Relaxed structures: GaAs

A uniaxial stress strained GaAs along [001]. Positive strain is tensile. The atoms and the rest of the lattice relaxed, so that the only stress is the imposed one.

GaAs (F-43m), +1.5% uniaxial strain along [001], relaxed in r2SCAN (VASP):
{"group": "I-4m2", "cell": {"a": 3.99, "c": 5.752}, "sites": [["As", "2d", 0, 0.5, 0.75], ["Ga", "2a", 0, 0, 0]]}

GaAs (F-43m), +1.5% uniaxial strain along [001], relaxed in PBEsol (Quantum ESPRESSO):
{"group": "I-4m2", "cell": {"a": 3.985, "c": 5.745}, "sites": [["As", "2d", 0, 0.5, 0.75], ["Ga", "2a", 0, 0, 0]]}

GaAs (F-43m), +1.5% uniaxial strain along [001], relaxed in WC (GPAW):
{"group": "I-4m2", "cell": {"a": 4.004, "c": 5.775}, "sites": [["As", "2d", 0, 0.5, 0.75], ["Ga", "2a", 0, 0, 0]]}

GaAs (F-43m), +1.5% uniaxial strain along [001], relaxed in SCAN (GPAW):
{"group": "I-4m2", "cell": {"a": 3.994, "c": 5.758}, "sites": [["As", "2d", 0, 0.5, 0.75], ["Ga", "2a", 0, 0, 0]]}

GaAs (F-43m), +1.5% uniaxial strain along [001], relaxed in BLYP (SIESTA):
{"group": "I-4m2", "cell": {"a": 4.147, "c": 5.972}, "sites": [["As", "2d", 0, 0.5, 0.75], ["Ga", "2a", 0, 0, 0]]}

GaAs (F-43m), +3% uniaxial strain along [001], relaxed in r2SCAN (VASP):
{"group": "I-4m2", "cell": {"a": 3.974, "c": 5.837}, "sites": [["As", "2d", 0, 0.5, 0.75], ["Ga", "2a", 0, 0, 0]]}

GaAs (F-43m), +3% uniaxial strain along [001], relaxed in PBEsol (Quantum ESPRESSO):
{"group": "I-4m2", "cell": {"a": 3.968, "c": 5.83}, "sites": [["As", "2d", 0, 0.5, 0.75], ["Ga", "2a", 0, 0, 0]]}

GaAs (F-43m), +3% uniaxial strain along [001], relaxed in WC (GPAW):
{"group": "I-4m2", "cell": {"a": 3.987, "c": 5.86}, "sites": [["As", "2d", 0, 0.5, 0.75], ["Ga", "2a", 0, 0, 0]]}

GaAs (F-43m), +3% uniaxial strain along [001], relaxed in SCAN (GPAW):
{"group": "I-4m2", "cell": {"a": 3.976, "c": 5.843}, "sites": [["As", "2d", 0, 0.5, 0.75], ["Ga", "2a", 0, 0, 0]]}

GaAs (F-43m), +3% uniaxial strain along [001], relaxed in BLYP (SIESTA):
{"group": "I-4m2", "cell": {"a": 4.132, "c": 6.06}, "sites": [["As", "2d", 0, 0.5, 0.75], ["Ga", "2a", 0, 0, 0]]}

GaAs (F-43m), +4.5% uniaxial strain along [001], relaxed in r2SCAN (VASP):
{"group": "I-4m2", "cell": {"a": 3.958, "c": 5.922}, "sites": [["As", "2d", 0, 0.5, 0.75], ["Ga", "2a", 0, 0, 0]]}

GaAs (F-43m), +4.5% uniaxial strain along [001], relaxed in PBEsol (Quantum ESPRESSO):
{"group": "I-4m2", "cell": {"a": 3.952, "c": 5.915}, "sites": [["As", "2d", 0, 0.5, 0.75], ["Ga", "2a", 0, 0, 0]]}

GaAs (F-43m), +4.5% uniaxial strain along [001], relaxed in WC (GPAW):
{"group": "I-4m2", "cell": {"a": 3.97, "c": 5.946}, "sites": [["As", "2d", 0, 0.5, 0.75], ["Ga", "2a", 0, 0, 0]]}

GaAs (F-43m), +4.5% uniaxial strain along [001], relaxed in SCAN (GPAW):
{"group": "I-4m2", "cell": {"a": 3.961, "c": 5.928}, "sites": [["As", "2d", 0, 0.5, 0.75], ["Ga", "2a", 0, 0, 0]]}

GaAs (F-43m), +4.5% uniaxial strain along [001], relaxed in BLYP (SIESTA):
{"group": "I-4m2", "cell": {"a": 4.119, "c": 6.149}, "sites": [["As", "2d", 0, 0.5, 0.75], ["Ga", "2a", 0, 0, 0]]}

GaAs (F-43m), +4.5% uniaxial strain along [001], other dimensions held, relaxed in r2SCAN (VASP):
{"group": "I-4m2", "cell": {"a": 4.007, "c": 5.922}, "sites": [["As", "2d", 0, 0.5, 0.75], ["Ga", "2a", 0, 0, 0]]}

GaAs (F-43m), +4.5% uniaxial strain along [001], other dimensions held, relaxed in PBEsol (Quantum ESPRESSO):
{"group": "I-4m2", "cell": {"a": 4.003, "c": 5.915}, "sites": [["As", "2d", 0, 0.5, 0.75], ["Ga", "2a", 0, 0, 0]]}

GaAs (F-43m), +4.5% uniaxial strain along [001], other dimensions held, relaxed in WC (GPAW):
{"group": "I-4m2", "cell": {"a": 4.023, "c": 5.946}, "sites": [["As", "2d", 0, 0.5, 0.75], ["Ga", "2a", 0, 0, 0]]}

GaAs (F-43m), +4.5% uniaxial strain along [001], other dimensions held, relaxed in SCAN (GPAW):
{"group": "I-4m2", "cell": {"a": 4.011, "c": 5.928}, "sites": [["As", "2d", 0, 0.5, 0.75], ["Ga", "2a", 0, 0, 0]]}

GaAs (F-43m), +4.5% uniaxial strain along [001], other dimensions held, relaxed in BLYP (SIESTA):
{"group": "I-4m2", "cell": {"a": 4.161, "c": 6.149}, "sites": [["As", "2d", 0, 0.5, 0.75], ["Ga", "2a", 0, 0, 0]]}
